Relaxed structures: GaAl2

In GaAl2, one Ga atom in 9 was replaced by B, Zn or Ge. All runs used one cell of 27 atoms, in which the atoms and the lattice relaxed.

GaAl2 (P-3m1), relaxed in PBEsol (GPAW):
{"group": "P-3m1", "cell": {"a": 2.883, "c": 6.94}, "sites": [["Al", "2d", "1/3", "2/3", 0.6642], ["Ga", "1a", 0, 0, 0]]}

B substituting for Ga in GaAl2 (P-3m1), 1 in 9, relaxed in PBEsol (GPAW):
27
Lattice="-4.271 7.3752 -0.0695 8.5721 0.0173 0.0977 -4.3579 2.4713 -7.0855" pbc="T T T"
Ga -1.495 2.481 -7.035
Ga 1.049 7.789 -7.001
B -3.799 2.534 -6.196
Al -1.272 9.044 -4.958
Al -2.884 6.494 -4.88
Al -5.765 6.554 -4.815
Al -4.247 9.042 -4.849
Al -1.428 4.112 -4.673
Al 1.414 4.115 -4.701
Al -0.02 6.535 -4.704
Al 4.259 4.122 -4.606
Al -2.758 1.606 -4.508
Al -2.846 8.184 -2.627
Al -4.318 5.788 -2.465
Al 2.798 3.244 -2.421
Al -0.022 3.291 -2.383
Al 1.403 5.743 -2.37
Al -1.475 5.774 -2.379
Al -0.035 8.18 -2.404
Al -1.355 0.821 -2.298
Al 5.664 3.36 -2.268
Ga 1.099 2.086 -0.09
Ga 2.738 4.824 -0.092
Ga -0.097 4.92 -0.054
Ga 5.889 0.028 0.02
Ga 4.121 2.449 -0.02
Ga 6.936 2.601 0.022

Zn substituting for Ga in GaAl2 (P-3m1), 1 in 9, relaxed in PBEsol (GPAW):
{"group": "R-3m", "cell": {"a": 8.656, "c": 20.646}, "sites": [["Al", "18h", 0.1102, 0.2204, 0.8886], ["Al", "18h", 0.1109, 0.2218, 0.5548], ["Al", "18h", 0.111, 0.5555, 0.8884], ["Ga", "6c", 0, 0, 0.3332], ["Ga", "18f", 0, 0.3302, 0], ["Zn", "3a", 0, 0, 0]]}

Ge substituting for Ga in GaAl2 (P-3m1), 1 in 9, relaxed in PBEsol (GPAW) (doubtful):
{"group": "R-3m", "cell": {"a": 8.607, "c": 21.068}, "sites": [["Al", "18h", 0.1105, 0.5553, 0.8879], ["Al", "18h", 0.1105, 0.5553, 0.5549], ["Al", "18h", 0.1111, 0.2222, 0.5547], ["Ga", "6c", 0, 0, 0.3337], ["Ga", "18f", 0, 0.3342, 0], ["Ge", "3a", 0, 0, 0]]}
